Relaxed structures: PdAuNiSn2

In PdAuNiSn2, every Au atom was replaced by Cu, Ag or In. Each began in the structure of PdAuNiSn2, and the atoms and the lattice relaxed within its symmetry.

PdAuNiSn2 (P3m1), relaxed in optB86b-vdW (VASP):
{"group": "P3m1", "cell": {"a": 4.408, "c": 5.512}, "sites": [["Au", "1a", 0, 0, 0.0315], ["Ni", "1a", 0, 0, 0.5178], ["Pd", "1b", "1/3", "2/3", 0.7727], ["Sn", "1b", "1/3", "2/3", 0.2687], ["Sn", "1c", "2/3", "1/3", 0.6593]]}

PdAuNiSn2 (P3m1), relaxed in rMS-RPBEl (VASP):
{"group": "P3m1", "cell": {"a": 4.396, "c": 5.456}, "sites": [["Au", "1a", 0, 0, 0.0305], ["Ni", "1a", 0, 0, 0.5173], ["Pd", "1b", "1/3", "2/3", 0.7702], ["Sn", "1b", "1/3", "2/3", 0.2683], ["Sn", "1c", "2/3", "1/3", 0.6637]]}

PdAuNiSn2 (P3m1), relaxed in HISS (our DFT code):
{"group": "P3m1", "cell": {"a": 4.348, "c": 5.496}, "sites": [["Au", "1a", 0, 0, 0.0306], ["Ni", "1a", 0, 0, 0.5133], ["Pd", "1b", "1/3", "2/3", 0.773], ["Sn", "1b", "1/3", "2/3", 0.2728], ["Sn", "1c", "2/3", "1/3", 0.6603]]}

PdCuNiSn2 (P3m1), relaxed in PBEsol (our DFT code):
{"group": "P3m1", "cell": {"a": 4.289, "c": 5.335}, "sites": [["Cu", "1a", 0, 0, 0.0192], ["Ni", "1a", 0, 0, 0.503], ["Pd", "1b", "1/3", "2/3", 0.7872], ["Sn", "1b", "1/3", "2/3", 0.2716], ["Sn", "1c", "2/3", "1/3", 0.669]]}

PdCuNiSn2 (P3m1), relaxed in optB86b-vdW (VASP):
{"group": "P3m1", "cell": {"a": 4.319, "c": 5.399}, "sites": [["Cu", "1a", 0, 0, 0.0205], ["Ni", "1a", 0, 0, 0.5017], ["Pd", "1b", "1/3", "2/3", 0.7892], ["Sn", "1b", "1/3", "2/3", 0.2721], ["Sn", "1c", "2/3", "1/3", 0.6665]]}

PdCuNiSn2 (P3m1), relaxed in rMS-RPBEl (VASP):
{"group": "P3m1", "cell": {"a": 4.311, "c": 5.365}, "sites": [["Cu", "1a", 0, 0, 0.0197], ["Ni", "1a", 0, 0, 0.5007], ["Pd", "1b", "1/3", "2/3", 0.7868], ["Sn", "1b", "1/3", "2/3", 0.2719], ["Sn", "1c", "2/3", "1/3", 0.671]]}

PdCuNiSn2 (P3m1), relaxed in HSE06 (our DFT code):
{"group": "P3m1", "cell": {"a": 4.288, "c": 5.429}, "sites": [["Cu", "1a", 0, 0, 0.0216], ["Ni", "1a", 0, 0, 0.5004], ["Pd", "1b", "1/3", "2/3", 0.7911], ["Sn", "1b", "1/3", "2/3", 0.2745], ["Sn", "1c", "2/3", "1/3", 0.6624]]}

PdCuNiSn2 (P3m1), relaxed in HISS (our DFT code):
{"group": "P3m1", "cell": {"a": 4.263, "c": 5.423}, "sites": [["Cu", "1a", 0, 0, 0.0219], ["Ni", "1a", 0, 0, 0.5002], ["Pd", "1b", "1/3", "2/3", 0.7931], ["Sn", "1b", "1/3", "2/3", 0.2768], ["Sn", "1c", "2/3", "1/3", 0.658]]}

PdAgNiSn2 (P3m1), relaxed in PBEsol (our DFT code):
{"group": "P3m1", "cell": {"a": 4.352, "c": 5.483}, "sites": [["Ag", "1a", 0, 0, 0.0242], ["Ni", "1a", 0, 0, 0.5135], ["Pd", "1b", "1/3", "2/3", 0.781], ["Sn", "1b", "1/3", "2/3", 0.2765], ["Sn", "1c", "2/3", "1/3", 0.6547]]}

PdAgNiSn2 (P3m1), relaxed in optB86b-vdW (VASP):
{"group": "P3m1", "cell": {"a": 4.384, "c": 5.544}, "sites": [["Ag", "1a", 0, 0, 0.0245], ["Ni", "1a", 0, 0, 0.5128], ["Pd", "1b", "1/3", "2/3", 0.7826], ["Sn", "1b", "1/3", "2/3", 0.277], ["Sn", "1c", "2/3", "1/3", 0.6532]]}

PdAgNiSn2 (P3m1), relaxed in rMS-RPBEl (VASP):
{"group": "P3m1", "cell": {"a": 4.378, "c": 5.514}, "sites": [["Ag", "1a", 0, 0, 0.0247], ["Ni", "1a", 0, 0, 0.5135], ["Pd", "1b", "1/3", "2/3", 0.7797], ["Sn", "1b", "1/3", "2/3", 0.277], ["Sn", "1c", "2/3", "1/3", 0.6551]]}

PdAgNiSn2 (P3m1), relaxed in HSE06 (our DFT code):
{"group": "P3m1", "cell": {"a": 4.352, "c": 5.578}, "sites": [["Ag", "1a", 0, 0, 0.0252], ["Ni", "1a", 0, 0, 0.5098], ["Pd", "1b", "1/3", "2/3", 0.7831], ["Sn", "1b", "1/3", "2/3", 0.2807], ["Sn", "1c", "2/3", "1/3", 0.6512]]}

PdAgNiSn2 (P3m1), relaxed in HISS (our DFT code):
{"group": "P3m1", "cell": {"a": 4.328, "c": 5.575}, "sites": [["Ag", "1a", 0, 0, 0.0252], ["Ni", "1a", 0, 0, 0.5091], ["Pd", "1b", "1/3", "2/3", 0.7847], ["Sn", "1b", "1/3", "2/3", 0.2835], ["Sn", "1c", "2/3", "1/3", 0.6475]]}

PdInNiSn2 (P3m1), relaxed in PBEsol (our DFT code):
{"group": "P3m1", "cell": {"a": 4.47, "c": 5.547}, "sites": [["In", "1a", 0, 0, 0.0052], ["Ni", "1a", 0, 0, 0.4886], ["Pd", "1b", "1/3", "2/3", 0.8123], ["Sn", "1b", "1/3", "2/3", 0.3061], ["Sn", "1c", "2/3", "1/3", 0.6378]]}

PdInNiSn2 (P3m1), relaxed in optB86b-vdW (VASP):
{"group": "P3m1", "cell": {"a": 4.482, "c": 5.682}, "sites": [["In", "1a", 0, 0, 0.0051], ["Ni", "1a", 0, 0, 0.4817], ["Pd", "1b", "1/3", "2/3", 0.817], ["Sn", "1b", "1/3", "2/3", 0.3077], ["Sn", "1c", "2/3", "1/3", 0.6384]]}

PdInNiSn2 (P3m1), relaxed in rMS-RPBEl (VASP):
{"group": "P3m1", "cell": {"a": 4.492, "c": 5.584}, "sites": [["In", "1a", 0, 0, 0.0048], ["Ni", "1a", 0, 0, 0.4864], ["Pd", "1b", "1/3", "2/3", 0.813], ["Sn", "1b", "1/3", "2/3", 0.3069], ["Sn", "1c", "2/3", "1/3", 0.6389]]}

PdInNiSn2 (P3m1), relaxed in HSE06 (our DFT code):
{"group": "P3m1", "cell": {"a": 4.475, "c": 5.597}, "sites": [["In", "1a", 0, 0, 0.0046], ["Ni", "1a", 0, 0, 0.4813], ["Pd", "1b", "1/3", "2/3", 0.8174], ["Sn", "1b", "1/3", "2/3", 0.3092], ["Sn", "1c", "2/3", "1/3", 0.6375]]}

PdInNiSn2 (P3m1), relaxed in HISS (our DFT code):
{"group": "P3m1", "cell": {"a": 4.451, "c": 5.569}, "sites": [["In", "1a", 0, 0, 0.005], ["Ni", "1a", 0, 0, 0.4818], ["Pd", "1b", "1/3", "2/3", 0.8174], ["Sn", "1b", "1/3", "2/3", 0.3096], ["Sn", "1c", "2/3", "1/3", 0.6363]]}

PdInNiSn2 (P3m1), held on the lattice of PdAuNiSn2, relaxed in r2SCAN (our DFT code):
{"group": "P3m1", "cell": {"a": 4.391, "c": 5.494}, "sites": [["In", "1a", 0, 0, 0.006], ["Ni", "1a", 0, 0, 0.4844], ["Pd", "1b", "1/3", "2/3", 0.8163], ["Sn", "1b", "1/3", "2/3", 0.3068], ["Sn", "1c", "2/3", "1/3", 0.6365]]}

PdInNiSn2 (P3m1), held on the lattice of PdAuNiSn2, relaxed in PBEsol (our DFT code):
{"group": "P3m1", "cell": {"a": 4.374, "c": 5.445}, "sites": [["In", "1a", 0, 0, 0.0071], ["Ni", "1a", 0, 0, 0.4897], ["Pd", "1b", "1/3", "2/3", 0.8121], ["Sn", "1b", "1/3", "2/3", 0.3047], ["Sn", "1c", "2/3", "1/3", 0.6364]]}

PdInNiSn2 (P3m1), held on the lattice of PdAuNiSn2, relaxed in optB86b-vdW (VASP):
{"group": "P3m1", "cell": {"a": 4.408, "c": 5.512}, "sites": [["In", "1a", 0, 0, 0.0069], ["Ni", "1a", 0, 0, 0.4875], ["Pd", "1b", "1/3", "2/3", 0.8138], ["Sn", "1b", "1/3", "2/3", 0.3053], ["Sn", "1c", "2/3", "1/3", 0.6365]]}

PdInNiSn2 (P3m1), held on the lattice of PdAuNiSn2, relaxed in rMS-RPBEl (VASP):
{"group": "P3m1", "cell": {"a": 4.396, "c": 5.455}, "sites": [["In", "1a", 0, 0, 0.0065], ["Ni", "1a", 0, 0, 0.4889], ["Pd", "1b", "1/3", "2/3", 0.8123], ["Sn", "1b", "1/3", "2/3", 0.3052], ["Sn", "1c", "2/3", "1/3", 0.6372]]}

PdInNiSn2 (P3m1), held on the lattice of PdAuNiSn2, relaxed in HSE06 (our DFT code):
{"group": "P3m1", "cell": {"a": 4.374, "c": 5.501}, "sites": [["In", "1a", 0, 0, 0.0064], ["Ni", "1a", 0, 0, 0.4834], ["Pd", "1b", "1/3", "2/3", 0.8165], ["Sn", "1b", "1/3", "2/3", 0.3073], ["Sn", "1c", "2/3", "1/3", 0.6365]]}

PdInNiSn2 (P3m1), held on the lattice of PdAuNiSn2, relaxed in HISS (our DFT code):
{"group": "P3m1", "cell": {"a": 4.348, "c": 5.496}, "sites": [["In", "1a", 0, 0, 0.007], ["Ni", "1a", 0, 0, 0.4833], ["Pd", "1b", "1/3", "2/3", 0.8169], ["Sn", "1b", "1/3", "2/3", 0.3077], ["Sn", "1c", "2/3", "1/3", 0.6351]]}
